Relaxed structures: In2Ga5Sb7

One point defect at a time was put into In2Ga5Sb7: Ga vacancy (site 5 of 5); Li interstitial. The perfect cell has 28 atoms. Its lattice was held, and the atoms relaxed.

In2Ga5Sb7 (P1), relaxed in r2SCAN:
28
Lattice="-6.9914 3.127 0.0077 -1.4088 -6.2533 9.7739 5.5823 3.127 9.7665" pbc="T T T"
Sb -3.584 1.463 3.543
Ga -5.569 3.121 4.145
Sb -0.706 -1.403 4.887
Ga -2.83 -0.005 5.637
Sb -4.818 -1.665 6.238
Sb 2.173 1.462 6.231
In -6.971 -0.002 6.995
In 0.021 3.125 6.987
Sb -2.187 1.523 7.726
Ga -4.214 -3.129 8.385
Ga 2.777 -0.002 8.378
Sb 0.708 -1.493 9.174
Sb 0.708 4.761 9.174
Ga -1.408 -6.249 9.773
Ga -1.408 0.004 9.773
Sb -3.528 -1.493 10.375
Sb 3.463 1.634 10.367
Ga -5.593 -0.002 11.171
Ga 1.399 3.125 11.164
Sb -0.632 -4.732 11.821
Sb -0.632 1.522 11.821
In -2.835 -3.129 12.561
In 4.156 -0.002 12.554
Sb 1.999 -1.664 13.31
Ga 0.013 -0.005 13.911
Sb -2.115 -1.402 14.661
Ga 2.753 -3.131 15.403
Sb 3.395 -1.603 17.493

A neutral Ga vacancy (site 5 of 5) in In2Ga5Sb7 (P1), 28-atom cell, relaxed in r2SCAN:
27
Lattice="-6.9914 3.127 0.0077 -1.4088 -6.2533 9.7739 5.5823 3.127 9.7665" pbc="T T T"
Sb -3.73 1.327 3.355
Ga -5.559 3.099 4.135
Sb -0.743 -1.391 4.85
Ga -2.881 0.019 5.576
Sb 2.182 1.453 6.237
Sb -4.835 -1.689 6.26
In -7.002 0.002 6.972
In 0.077 3.175 7.085
Sb -2.173 1.539 7.704
Ga -4.259 -3.19 8.444
Ga 2.825 0.037 8.432
Sb 0.716 -1.477 9.155
Sb 0.816 4.577 9.467
Ga -1.367 0.07 9.816
Ga -1.404 6.119 9.781
Sb -3.505 -1.481 10.405
Sb 3.274 1.786 10.391
Ga 1.378 -3.13 11.164
Sb -0.399 1.731 11.75
Sb -0.66 -4.752 11.804
In -2.794 3.154 12.431
In -2.918 -3.211 12.59
Sb 2.03 -1.624 13.286
Ga -0.008 0.058 13.829
Sb -2.095 -1.418 14.668
Ga 2.756 -3.129 15.385
Sb 3.406 -1.638 17.522

A neutral Ga vacancy (site 5 of 5) in In2Ga5Sb7 (P1), 28-atom cell, relaxed in PBEsol:
27
Lattice="-6.9601 3.1198 0.0061 -1.3997 -6.2378 9.7319 5.5595 3.1195 9.7267" pbc="T T T"
Sb -3.725 1.273 3.288
Ga -5.518 3.074 4.109
Sb -0.742 -1.386 4.829
Ga -2.878 0.026 5.552
Sb -4.813 -1.701 6.241
Sb 2.176 1.446 6.205
In -6.971 -0.007 6.939
In 0.09 3.183 7.052
Sb -2.164 1.56 7.667
Ga -4.251 -3.212 8.431
Ga 2.808 0.06 8.418
Sb 0.709 -1.468 9.112
Sb 0.824 4.494 9.496
Ga -1.358 0.09 9.775
Ga -1.404 6.066 9.757
Sb -3.483 -1.479 10.363
Sb 3.185 1.836 10.38
Ga 1.374 -3.123 11.115
Sb -0.333 1.796 11.655
Sb -0.656 -4.75 11.751
In -2.765 3.158 12.36
In -2.911 -3.218 12.544
Sb 2.035 -1.607 13.221
Ga 0.004 0.088 13.738
Sb -2.07 -1.405 14.591
Ga 2.752 -3.117 15.32
Sb 3.398 -1.65 17.467

A neutral Li interstitial in In2Ga5Sb7 (P1), 28-atom cell, relaxed in r2SCAN:
29
Lattice="-6.9914 3.127 0.0077 -1.4088 -6.2533 9.7739 5.5823 3.127 9.7665" pbc="T T T"
Sb -3.569 1.46 3.542
Ga -5.58 3.094 4.124
Sb -0.712 -1.432 4.885
Ga -2.838 -0.003 5.629
Sb -4.829 -1.652 6.238
Sb 2.129 1.42 6.232
In 0.01 3.117 7.021
In 0.055 -3.034 7.094
Sb -2.183 1.506 7.729
Ga -4.227 -3.131 8.366
Ga -4.203 3.115 8.375
Sb 0.717 4.764 9.178
Sb 0.728 -1.44 9.263
Ga -8.372 -3.094 9.76
Ga -1.44 0.022 9.797
Sb 3.454 1.704 10.292
Sb -3.525 -1.507 10.357
Ga -5.587 -0.036 11.181
Ga 1.379 3.144 11.172
Sb -0.631 -4.737 11.827
Sb -0.632 1.524 11.845
In 4.122 0.084 12.433
In -2.846 -3.134 12.535
Sb 2.055 -1.691 13.308
Ga 0.064 -0.057 13.903
Sb -2.104 -1.447 14.664
Li -2.11 1.518 14.665
Ga 2.703 -3.201 15.437
Sb 3.415 -1.589 17.475

A neutral Li interstitial in In2Ga5Sb7 (P1), 28-atom cell, relaxed in PBEsol:
29
Lattice="-6.9601 3.1198 0.0061 -1.3997 -6.2378 9.7319 5.5595 3.1195 9.7267" pbc="T T T"
Sb -3.55 1.454 3.53
Ga -5.556 3.083 4.101
Sb -0.708 -1.434 4.867
Ga -2.824 -0.007 5.609
Sb -4.811 -1.649 6.209
Sb 2.115 1.412 6.204
In 0.014 3.113 6.988
In 0.062 -3.024 7.071
Sb -2.168 1.503 7.694
Ga -4.207 -3.127 8.326
Ga -4.181 3.105 8.337
Sb 0.716 4.749 9.141
Sb 0.729 -1.433 9.234
Ga -8.329 -3.083 9.716
Ga -1.433 0.025 9.756
Sb 3.439 1.704 10.242
Sb -3.507 -1.507 10.309
Ga -5.557 -0.04 11.134
Ga 1.374 3.135 11.129
Sb -0.629 -4.724 11.777
Sb -0.631 1.523 11.797
In 4.103 0.087 12.379
In -2.833 -3.124 12.482
Sb 2.057 -1.691 13.253
Ga 0.07 -0.058 13.84
Sb -2.091 -1.44 14.599
Li -2.097 1.53 14.603
Ga 2.694 -3.195 15.377
Sb 3.407 -1.582 17.399
